Tetragonal LiZn2InO4 from first principles

This crystal was built from LiZn2AlO4 (I-42m) by replacing Al by In.

How was it computed?
VASP relaxed the cell in r2SCAN, with PBE PAW potentials (Li_sv, O, Zn, In_d), a 520 eV cutoff, Gaussian smearing of 0.02 eV. That geometry also served for G0W0@HSE06 (VASP).

Computing times, on virtual CPUs of a shared AMD EPYC server
Method | k-points | One run
r2SCAN (VASP) | 8×8×8 | 6 min on 2 CPUs
r2SCAN+rVV10 (VASP) | 8×8×8 | 14 min on 2 CPUs
TM (VASP) | 8×8×8 | 22 min on 2 CPUs
HSE06 (VASP) | 5×5×5 | 17 min on 16 CPUs
G0W0@HSE06 (VASP) | 3×3×3 | 24 min on 16 CPUs
evGW0@PBEsol (VASP) | 3×3×3 | 8.1 min on 16 CPUs
G0W0+BSE (VASP) | 7×7×7 | 47 min on 16 CPUs
One run is the wall time to compute the 8-atom cell from scratch, at fixed geometry with those k-points, plus any analysis of its bands, orbitals and charges, which differs between methods. The time of a method with +BSE in its name includes its semilocal bands and screening, but not the run whose gap it borrows.

The G0W0@HSE06 gap is rough, as its basis and k-mesh aren't fully converged. For the thermal conductivity, force constants were fitted to randomly displaced supercells, with k-meshes of their own, for the phonons' Boltzmann equation with three-phonon, four-phonon and isotope scattering. The crystal is perfect, ordered and at its 0 K volume, and conduction and scattering by electrons are left out. With r2SCAN or PBEsol, half of about 90 measured crystals came within a fifth and nine in ten within a factor of 2, not counting the softest and most anharmonic, for which no value is given. Where no program gave Born charges under r2SCAN, PBEsol's were used, which in eleven tests changed a value by up to 4%. A learned potential lacks long-range dipole forces, and is typically 10 to 25% from DFT.

Where are the atoms?
The crystal is tetragonal (I-42m). Its primitive cell in POSCAR format:
LiZn2InO4
1.0
-2.2885 2.2885 4.6993
2.2885 -2.2885 4.6993
2.2885 2.2885 -4.6993
Li O In Zn
1 4 1 2
Direct
0 0 0
0.1125 0.6301 0
0.3699 0.3699 0.4824
0.6301 0.1125 0
0.8875 0.8875 0.5176
0.5 0.5 0
0.25 0.75 0.5
0.75 0.25 0.5

What does the calculation predict?
Property | Method and value
Band gap (eV) | r2SCAN gives 1.54, G0W0@HSE06 gives 3.29
Formation energy (eV/atom) | r2SCAN gives −1.774
Volume per atom (Å³) | r2SCAN gives 12.31
Mean lattice thermal conductivity at 300 K (W/(m K)) | r2SCAN gives 14.5

In r2SCAN the gap is direct; the valence edge is mainly O p. The self-consistent evGW0@PBEsol in the program VASP gives a band gap of 2.80 eV. Excitons were added by the Bethe-Salpeter equation (G0W0+BSE, in VASP), on r2SCAN bands moved rigidly to the gap of G0W0@HSE06. The equation's k-mesh and limited bands can put its refractive index 5% off, or 10% near the absorption edge. Too narrow a borrowed gap puts the excitons too low by as much, and an index too high. In G0W0+BSE, the mean refractive index at 589 nm is 2.08.

What is known of its stability?
At 0 K, PBEsol in the program VASP finds no imaginary vibration at the zone centre.